Crystal record: Ni3CdAl2 (P4/mmm)

This crystal was built from Ni3ZnAl2 (P4/mmm) by replacing Zn by Cd.

The geometry is from r2SCAN (VASP, 450 eV cutoff) under symmetry constraints. Single-point runs followed with the hybrid HSE06 (VASP) and RPA@r2SCAN (VASP). Values from the machine-learned potential PET-OMat-S follow a separate relaxation.

Computing times, on virtual CPUs of a shared Intel Xeon server
Method | k-points | One run
r2SCAN (VASP) | 14×14×5 | not given
r2SCAN (GPAW) | 14×14×5 | 2.3 min on 8 CPUs
LAK (VASP) | 14×14×5 | not given
HSE06 (VASP) | 12×12×4 | not given
RPA@r2SCAN (VASP) | n/a | not given
PET-OMat-S | n/a | under 1 s on 1 CPU
One run is the wall time to compute the 6-atom cell from scratch, at fixed geometry with those k-points, plus any analysis of its bands, orbitals and charges, which differs between methods. HSE06 (VASP) takes its exact exchange from every second k-point along each axis. The RPA's time for a cell covers about twenty starts of its program, on the primitive cell and several k-meshes, which count as one run.

The properties listed below are for a state with no moment on Ni. The RPA's numerical error is about 5 meV per atom in a crystal with a clear gap and 15 in one without, or at times three times that, so it doesn't resolve smaller differences. Its formation energies count from magnetic elements whose own energies can be 0.1 to 0.2 eV per atom off. HSE06 tends to make a metal's bands too wide and its moments too large, so a GGA is often nearer to measurement. The density of states is a broadened average over interpolated bands, and can be 20% or more from the value at the Fermi level itself.

The crystal is tetragonal (P4/mmm). Its primitive cell in POSCAR format:
Ni3CdAl2
1.0
2.8752 0 0
0 2.8752 0
0 0 9.2449
Al Ni Cd
2 3 1
Direct
0.5 0.5 0.1551
0.5 0.5 0.8449
0 0 0
0 0 0.2986
0 0 0.7014
0.5 0.5 0.5

Property | Method and value
Formation energy (eV/atom) | r2SCAN gives −0.463, RPA@r2SCAN gives −0.430, PET-OMat-S gives −0.446
Volume per atom (Å³) | r2SCAN gives 12.74, PET-OMat-S gives 13.10
Bulk modulus (GPa) | PET-OMat-S gives 134
Density of states at E_F (states/eV per atom) | r2SCAN gives 0.46, HSE06 gives 0.30

It has no band gap in r2SCAN, and the states at the Fermi level are mainly Ni d. It has none in HSE06 either.

At 0 K, PET-OMat-S finds no imaginary vibration in a supercell of 24 atoms.